Crystal record: CaMn2NbO6 (P1)

CaMn2NbO6 was modelled from MgMn2NbO6 (P1) by replacing Mg by Ca.

The geometry is from HSE06 (420 eV cutoff). Values from r2SCAN and the machine-learned potential CHGNet 0.3.0 follow a separate relaxation.

Computing times, on virtual CPUs of a shared AMD EPYC server
Method | k-points | One run
HSE06 | 3×3×3 | 1.8 min on 1 CPU
r2SCAN | 6×7×6 | 2.5 min on 2 CPUs
r2SCAN+rVV10 | 6×7×6 | 83 s on 2 CPUs
CHGNet 0.3.0 | n/a | under 1 s on 1 CPU
PBEsol+DMFT (w2dynamics) | 8×8×6 | not given
One run is the wall time to compute the 10-atom cell from scratch, at fixed geometry with those k-points, plus any analysis of its bands, orbitals and charges, which differs between methods. Semilocal runs correct the energies, forces and stresses of HSE06 for a coarse k-mesh, and a single run's time leaves them out. DMFT's k-points and times are for primitive cells, which can have fewer atoms, and one run covers its bands and all the iterations of its loop.

The formation energy's elemental references include antiferromagnetic fcc Mn. The HSE06 k-mesh is coarse, which can put its gap about 0.05 eV off. Bulk CaMn2NbO6 was computed with one antiparallel order, which can lower its symmetry. At its relaxed geometry under PBEsol, the parallel order ends about 105 meV per magnetic atom higher, and no other order was tried.

The crystal is triclinic (P1). Its primitive cell in fractional coordinates:
a, b, c = 5.294, 5.196, 5.88 Å; α, β, γ = 62.08°, 92.6°, 62.28°
O 0.1488 0.0469 0.3465
O 0.344 0.1121 0.7803
O 0.4356 0.4304 0.3119
O 0.5532 0.5159 0.7931
O 0.8124 0.7638 0.3595
O 0.9051 0.7358 0.8133
Ca 0.0098 0.0124 0.9699
Mn 0.2096 0.5904 0.6056
Mn 0.7313 0.5569 0.1451
Nb 0.5293 0.9709 0.5228

Property | Method and value
Band gap (eV) | HSE06 gives 3.01, r2SCAN gives 1.20
Formation energy (eV/atom) | HSE06 gives −2.487, r2SCAN gives −2.632
Spin moment per atom (μB) | HSE06 gives 0.10, r2SCAN gives 0.10
Volume per atom (Å³) | HSE06 gives 11.91, r2SCAN gives 11.84, CHGNet 0.3.0 gives 12.46
Bulk modulus (GPa) | HSE06 gives 140, r2SCAN gives 139, CHGNet 0.3.0 gives 99
Harmonic-mean hole mass (m_e) | r2SCAN gives 2.16

Dynamical mean-field theory (PBEsol+DMFT in w2dynamics; U = 6.8 eV and J = 0.76 eV on Mn d; a static U of 8 eV on O p) describes the paramagnet at 600 K. Such results depend on U and J, and a gap is typically 0.6 eV off. The paramagnet is an insulator, whose states are 61% Mn d just below the gap and 20% just above. It has a gap of about 2.1 eV and unscreened d moments of up to 4.8 μB.

At 0 K, PBEsol in a DFT program finds no imaginary vibration at the zone centre.